Relaxed structures: GaNbS2Se2

One point defect at a time was put into GaNbS2Se2: S vacancy (2-fold site); Ga vacancy. The perfect cell has 24 atoms. Its lattice was held, and the atoms relaxed.

GaNbS2Se2 (Pm), relaxed in r2SCAN+D3(BJ) (VASP):
{"group": "Pm", "cell": {"a": 5.923, "b": 3.53, "c": 6.49, "beta": 94.72}, "sites": [["Ga", "1a", 0.944, 0, 0.0372], ["Nb", "1b", 0.0538, 0.5, 0.4875], ["S", "1a", 0.2674, 0, 0.6491], ["S", "1b", 0.22, 0.5, 0.1692], ["Se", "1a", 0.7374, 0, 0.3465], ["Se", "1b", 0.7774, 0.5, 0.8105]]}

GaNbS2Se2 (Pm), relaxed in PBE+D3(BJ) (VASP):
{"group": "Pm", "cell": {"a": 5.771, "b": 3.482, "c": 6.456, "beta": 94.33}, "sites": [["Ga", "1a", 0.9536, 0, 0.0367], ["Nb", "1b", 0.0501, 0.5, 0.4893], ["S", "1a", 0.2736, 0, 0.6567], ["S", "1b", 0.2309, 0.5, 0.1677], ["Se", "1a", 0.726, 0, 0.3445], ["Se", "1b", 0.7657, 0.5, 0.805]]}

A neutral S vacancy (2-fold site) in GaNbS2Se2 (Pm), 24-atom cell, relaxed in r2SCAN+D3(BJ) (VASP):
23
Lattice="-5.653 0 6.2387 6.1828 0 6.7305 -5.9179 7.0595 -0.2459" pbc="T T T"
Se -1.157 1.749 1.136
S -4.307 3.443 1.969
Nb -5.878 4.81 3.154
Nb 0.04 2.25 3.4
Se -1.265 0 3.982
Se -1.535 3.717 4.302
S -4.478 5.315 5.042
S -4.337 1.792 5.113
S 1.44 1.744 5.288
Ga -0.161 0 6.142
Ga -5.381 3.57 6.452
Ga 0.537 3.489 6.697
Se -6.96 5.3 7.366
Se -1.042 1.759 7.612
Se -0.892 5.31 7.621
S -4.042 3.616 8.454
S 1.997 0 8.725
Nb -5.372 5.523 9.523
Nb 0.545 1.537 9.769
Se -1.216 0 10.816
Se -1.27 3.342 10.787
S -4.072 5.268 11.598
Ga 0.472 0 12.681

A neutral S vacancy (2-fold site) in GaNbS2Se2 (Pm), 24-atom cell, relaxed in PBE+D3(BJ) (VASP):
23
Lattice="-5.5299 0 6.2272 6.0023 0 6.6767 -5.7661 6.9632 -0.2247" pbc="T T T"
Se -1.166 1.727 1.13
S -4.145 3.393 1.98
Nb -5.716 4.751 3.168
Nb 0.05 2.212 3.392
Se -1.333 0 3.933
Se -1.539 3.666 4.334
S -4.327 5.288 5.045
S -4.161 1.768 5.095
S 1.439 1.676 5.27
Ga -0.254 0 6.127
Ga -5.266 3.536 6.406
Ga 0.501 3.427 6.631
Se -6.89 5.205 7.377
Se -1.124 1.758 7.601
Se -0.93 5.236 7.582
S -3.909 3.571 8.432
S 1.93 0 8.618
Nb -5.252 5.427 9.499
Nb 0.514 1.536 9.723
Se -1.276 0 10.742
Se -1.303 3.297 10.786
S -3.924 5.195 11.547
Ga 0.446 0 12.603

A neutral Ga vacancy in GaNbS2Se2 (Pm), 24-atom cell, spin-polarized, relaxed in r2SCAN+D3(BJ) (VASP):
23
Lattice="-5.653 0 6.2387 6.1828 0 6.7305 -5.9179 7.0595 -0.2459" pbc="T T T"
Se -1.281 1.139 1.205
S -4.318 3.527 2.106
S 1.719 0 2.276
Nb -5.443 5.321 3.018
Nb 0.475 1.738 3.264
Se -1.423 3.426 4.126
Se -1.342 0 4.317
S -4.274 5.453 5.119
S -4.585 1.881 5.35
S 1.644 1.607 5.365
Ga -5.749 3.798 5.742
Ga 0.169 3.261 5.988
Ga -0.061 0 6.329
Se -6.888 5.13 7.397
Se -0.97 1.93 7.643
Se -1.016 5.921 7.689
S -4.053 3.532 8.59
S 1.889 0 8.981
Nb -5.315 5.349 9.728
Nb 0.603 1.71 9.974
Se -1.177 0 10.525
Se -1.158 3.633 10.61
S -4.32 5.178 11.834

A neutral Ga vacancy in GaNbS2Se2 (Pm), 24-atom cell, spin-polarized, relaxed in PBE+D3(BJ) (VASP):
23
Lattice="-5.5299 0 6.2272 6.0023 0 6.6767 -5.7661 6.9632 -0.2247" pbc="T T T"
Se -1.248 1.158 1.159
S -4.175 3.479 2.08
S 1.718 0 2.294
Nb -5.337 5.241 3.053
Nb 0.429 1.722 3.278
Se -1.464 3.396 4.123
Se -1.401 0 4.279
S -4.133 5.37 5.141
S -4.422 1.768 5.341
S 1.633 1.593 5.366
Ga -5.594 3.684 5.774
Ga 0.172 3.279 5.999
Ga -0.093 0 6.312
Se -6.808 5.032 7.401
Se -1.042 1.932 7.626
Se -1.011 5.805 7.611
S -3.939 3.484 8.532
S 1.841 0 8.863
Nb -5.203 5.268 9.676
Nb 0.563 1.695 9.901
Se -1.249 0 10.44
Se -1.227 3.567 10.575
S -4.186 5.195 11.793
